Trigonal LuYO2F2 from first principles

This crystal was derived from SmYO2F2 (R3m; itself made from SmOF by substitution) by replacing Sm by Lu.

How was it computed?
PBEsol: plane-wave DFT, gave the structure
HSE06: hybrid DFT, at the PBEsol geometry
SevenNet-0: machine-learned potential, relaxed for itself

Computing times, on virtual CPUs of a shared Intel Xeon (Granite Rapids) server
Method | k-points | One run
PBEsol | 11×11×11 | 2.3 min on 1 CPU
r2SCAN | 11×11×11 | 2.6 min on 1 CPU
HSE06 | 6×6×6 | 5.1 min on 1 CPU
SevenNet-0 | n/a | under 1 s on 1 CPU
One run is the wall time to compute the 6-atom cell from scratch, at fixed geometry with those k-points, plus any analysis of its bands, orbitals and charges, which differs between methods.

In PBEsol, the conduction edge lies off the points of symmetry and was only roughly located, which at times puts the electron mass 10% or more off.

Where are the atoms?
The crystal is trigonal (R3m). Its primitive cell in JSON:
{"lattice_angstrom": [[1.871, 1.0802, 6.2256], [-1.871, 1.0802, 6.2256], [0.0, -2.1604, 6.2256]], "species": ["O", "O", "F", "F", "Y", "Lu"], "fractional": [[0.1202, 0.1202, 0.1202], [0.8774, 0.8774, 0.8774], [0.631, 0.631, 0.631], [0.3703, 0.3703, 0.3703], [0.2416, 0.2416, 0.2416], [0.7595, 0.7595, 0.7595]]}

Y has 4 F at 2.40 and 4 O at 2.24 to 2.27 Å; Lu has 4 F at 2.40 and 4 O at 2.20 to 2.22 Å.

What is known of its stability?
At 0 K, SevenNet-0 finds no imaginary vibration in a supercell of 48 atoms.

What does the calculation predict?
Property | Method and value
Band gap (eV) | PBEsol gives 5.08, HSE06 gives 6.86
Formation energy (eV/atom) | PBEsol gives −3.890, SevenNet-0 gives −3.887
Volume per atom (Å³) | PBEsol gives 12.58, SevenNet-0 gives 12.96
Bulk modulus (GPa) | SevenNet-0 gives 136
Harmonic-mean electron mass (m_e) | PBEsol gives 1.374

In PBEsol the gap is direct; the valence edge is mainly O p; the conduction edge is mainly Y d and Lu d.